Relaxed structures: ZrIrGa2

In ZrIrGa2, one Zr atom in 8 was replaced by Sc, Ti or Mo. All runs used one cell of 32 atoms, in which the atoms and the lattice relaxed.

ZrIrGa2 (Cmcm), relaxed in HSE06:
{"group": "Cmcm", "cell": {"a": 4.216, "b": 9.693, "c": 6.502}, "sites": [["Ga", "8f", 0, 0.3689, 0.0486], ["Ir", "4c", 0, 0.2022, 0.75], ["Zr", "4c", 0, 0.0837, 0.25]]}

Sc substituting for Zr in ZrIrGa2 (Cmcm), 1 in 8, relaxed in r2SCAN:
{"group": "Fmm2", "cell": {"a": 8.46, "b": 12.931, "c": 19.447}, "sites": [["Ga", "8c", 0, 0.0997, 0.562], ["Ga", "8c", 0, 0.1, 0.0597], ["Ga", "8c", 0, 0.1488, 0.1904], ["Ga", "8c", 0, 0.1491, 0.6912], ["Ga", "16e", 0.2478, 0.1498, 0.9391], ["Ga", "16e", 0.249, 0.1012, 0.8092], ["Ir", "4a", 0, 0, 0.2758], ["Ir", "4a", 0, 0, 0.7757], ["Ir", "8b", 0.25, 0.25, 0.2241], ["Ir", "8c", 0, 0.2479, 0.4773], ["Ir", "8d", 0.2493, 0, 0.523], ["Sc", "4a", 0, 0, 0.9176], ["Zr", "4a", 0, 0, 0.4189], ["Zr", "8b", 0.25, 0.25, 0.0814], ["Zr", "8c", 0, 0.2484, 0.3338], ["Zr", "8d", 0.2497, 0, 0.1665]]}

Sc substituting for Zr in ZrIrGa2 (Cmcm), 1 in 8, relaxed in PBEsol:
{"group": "Fmm2", "cell": {"a": 8.432, "b": 12.803, "c": 19.371}, "sites": [["Ga", "8c", 0, 0.1003, 0.5621], ["Ga", "8c", 0, 0.1006, 0.0601], ["Ga", "8c", 0, 0.1486, 0.1896], ["Ga", "8c", 0, 0.1489, 0.6904], ["Ga", "16e", 0.248, 0.1492, 0.9389], ["Ga", "16e", 0.2492, 0.1013, 0.8099], ["Ir", "4a", 0, 0, 0.2759], ["Ir", "4a", 0, 0, 0.7759], ["Ir", "8b", 0.25, 0.25, 0.224], ["Ir", "8c", 0, 0.248, 0.4762], ["Ir", "8d", 0.2493, 0, 0.524], ["Sc", "4a", 0, 0, 0.918], ["Zr", "4a", 0, 0, 0.419], ["Zr", "8b", 0.25, 0.25, 0.0812], ["Zr", "8c", 0, 0.2486, 0.333], ["Zr", "8d", 0.2497, 0, 0.1673]]}

Sc substituting for Zr in ZrIrGa2 (Cmcm), 1 in 8, relaxed in HSE06:
{"group": "Fmm2", "cell": {"a": 8.433, "b": 13.005, "c": 19.402}, "sites": [["Ga", "8c", 0, 0.1001, 0.5611], ["Ga", "8c", 0, 0.1002, 0.0589], ["Ga", "8c", 0, 0.1487, 0.1911], ["Ga", "8c", 0, 0.1488, 0.692], ["Ga", "16e", 0.2486, 0.1495, 0.94], ["Ga", "16e", 0.2491, 0.1014, 0.8084], ["Ir", "4a", 0, 0, 0.2755], ["Ir", "4a", 0, 0, 0.7756], ["Ir", "8b", 0.25, 0.25, 0.2242], ["Ir", "8c", 0, 0.2484, 0.4774], ["Ir", "8d", 0.249, 0, 0.5231], ["Sc", "4a", 0, 0, 0.917], ["Zr", "4a", 0, 0, 0.4179], ["Zr", "8b", 0.25, 0.25, 0.0821], ["Zr", "8c", 0, 0.2483, 0.3344], ["Zr", "8d", 0.2497, 0, 0.1659]]}

Ti substituting for Zr in ZrIrGa2 (Cmcm), 1 in 8, relaxed in r2SCAN:
{"group": "Fmm2", "cell": {"a": 8.45, "b": 12.891, "c": 19.376}, "sites": [["Ga", "8c", 0, 0.098, 0.563], ["Ga", "8c", 0, 0.1006, 0.0595], ["Ga", "8c", 0, 0.147, 0.6932], ["Ga", "8c", 0, 0.1484, 0.1906], ["Ga", "16e", 0.2423, 0.1491, 0.9376], ["Ga", "16e", 0.2488, 0.1017, 0.3086], ["Ir", "4a", 0, 0, 0.2766], ["Ir", "4a", 0, 0, 0.7816], ["Ir", "8b", 0.25, 0.25, 0.2226], ["Ir", "8c", 0, 0.2451, 0.478], ["Ir", "8d", 0.2468, 0, 0.0211], ["Ti", "4a", 0, 0, 0.92], ["Zr", "4a", 0, 0, 0.4203], ["Zr", "8b", 0.25, 0.25, 0.0802], ["Zr", "8c", 0, 0.2493, 0.835], ["Zr", "8d", 0.2484, 0, 0.6653]]}

Ti substituting for Zr in ZrIrGa2 (Cmcm), 1 in 8, relaxed in PBEsol:
{"group": "Fmm2", "cell": {"a": 8.41, "b": 12.78, "c": 19.31}, "sites": [["Ga", "8c", 0, 0.0987, 0.5631], ["Ga", "8c", 0, 0.1014, 0.0592], ["Ga", "8c", 0, 0.1472, 0.692], ["Ga", "8c", 0, 0.1484, 0.1894], ["Ga", "16e", 0.2419, 0.1484, 0.9377], ["Ga", "16e", 0.2487, 0.1017, 0.3097], ["Ir", "4a", 0, 0, 0.2761], ["Ir", "4a", 0, 0, 0.7805], ["Ir", "8b", 0.25, 0.25, 0.2232], ["Ir", "8c", 0, 0.2446, 0.4767], ["Ir", "8d", 0.2472, 0, 0.0225], ["Ti", "4a", 0, 0, 0.919], ["Zr", "4a", 0, 0, 0.4202], ["Zr", "8b", 0.25, 0.25, 0.0805], ["Zr", "8c", 0, 0.2492, 0.834], ["Zr", "8d", 0.2484, 0, 0.6664]]}

Ti substituting for Zr in ZrIrGa2 (Cmcm), 1 in 8, relaxed in HSE06:
{"group": "Fmm2", "cell": {"a": 8.439, "b": 12.932, "c": 19.321}, "sites": [["Ga", "8c", 0, 0.0984, 0.562], ["Ga", "8c", 0, 0.1006, 0.0592], ["Ga", "8c", 0, 0.1464, 0.6939], ["Ga", "8c", 0, 0.1483, 0.1914], ["Ga", "16e", 0.2433, 0.1491, 0.9382], ["Ga", "16e", 0.2486, 0.102, 0.3078], ["Ir", "4a", 0, 0, 0.2769], ["Ir", "4a", 0, 0, 0.7825], ["Ir", "8b", 0.25, 0.25, 0.2223], ["Ir", "8c", 0, 0.246, 0.4779], ["Ir", "8d", 0.2468, 0, 0.021], ["Ti", "4a", 0, 0, 0.92], ["Zr", "4a", 0, 0, 0.4197], ["Zr", "8b", 0.25, 0.25, 0.0806], ["Zr", "8c", 0, 0.2491, 0.8355], ["Zr", "8d", 0.2489, 0, 0.6647]]}

Mo substituting for Zr in ZrIrGa2 (Cmcm), 1 in 8, relaxed in r2SCAN:
{"group": "Fmm2", "cell": {"a": 8.453, "b": 12.808, "c": 19.393}, "sites": [["Ga", "8c", 0, 0.0983, 0.5621], ["Ga", "8c", 0, 0.1016, 0.0576], ["Ga", "8c", 0, 0.1488, 0.6915], ["Ga", "8c", 0, 0.1491, 0.1889], ["Ga", "16e", 0.2385, 0.1468, 0.9383], ["Ga", "16e", 0.2476, 0.1005, 0.3103], ["Ir", "4a", 0, 0, 0.2736], ["Ir", "4a", 0, 0, 0.7783], ["Ir", "8b", 0.25, 0.25, 0.2248], ["Ir", "8c", 0, 0.2438, 0.4763], ["Ir", "8d", 0.2472, 0, 0.0245], ["Mo", "4a", 0, 0, 0.9179], ["Zr", "4a", 0, 0, 0.419], ["Zr", "8b", 0.25, 0.25, 0.0818], ["Zr", "8c", 0, 0.2491, 0.8337], ["Zr", "8d", 0.2465, 0, 0.6675]]}

Mo substituting for Zr in ZrIrGa2 (Cmcm), 1 in 8, relaxed in PBEsol:
{"group": "Fmm2", "cell": {"a": 8.424, "b": 12.684, "c": 19.325}, "sites": [["Ga", "8c", 0, 0.0987, 0.5626], ["Ga", "8c", 0, 0.1022, 0.0581], ["Ga", "8c", 0, 0.1482, 0.691], ["Ga", "8c", 0, 0.1487, 0.1884], ["Ga", "16e", 0.2387, 0.1468, 0.9379], ["Ga", "16e", 0.2475, 0.1009, 0.3106], ["Ir", "4a", 0, 0, 0.2743], ["Ir", "4a", 0, 0, 0.7788], ["Ir", "8b", 0.25, 0.25, 0.2242], ["Ir", "8c", 0, 0.2435, 0.4756], ["Ir", "8d", 0.2471, 0, 0.0249], ["Mo", "4a", 0, 0, 0.9188], ["Zr", "4a", 0, 0, 0.4197], ["Zr", "8b", 0.25, 0.25, 0.0813], ["Zr", "8c", 0, 0.2487, 0.8332], ["Zr", "8d", 0.247, 0, 0.6678]]}

Mo substituting for Zr in ZrIrGa2 (Cmcm), 1 in 8, relaxed in HSE06:
{"group": "Fmm2", "cell": {"a": 8.43, "b": 12.848, "c": 19.357}, "sites": [["Ga", "8c", 0, 0.0989, 0.561], ["Ga", "8c", 0, 0.1017, 0.0567], ["Ga", "8c", 0, 0.149, 0.6915], ["Ga", "8c", 0, 0.1492, 0.1891], ["Ga", "16e", 0.2386, 0.1461, 0.9393], ["Ga", "16e", 0.2478, 0.1002, 0.3103], ["Ir", "4a", 0, 0, 0.2728], ["Ir", "4a", 0, 0, 0.7774], ["Ir", "8b", 0.25, 0.25, 0.2259], ["Ir", "8c", 0, 0.2443, 0.4757], ["Ir", "8d", 0.2477, 0, 0.0251], ["Mo", "4a", 0, 0, 0.9158], ["Zr", "4a", 0, 0, 0.4179], ["Zr", "8b", 0.25, 0.25, 0.0829], ["Zr", "8c", 0, 0.2499, 0.8333], ["Zr", "8d", 0.2463, 0, 0.6677]]}
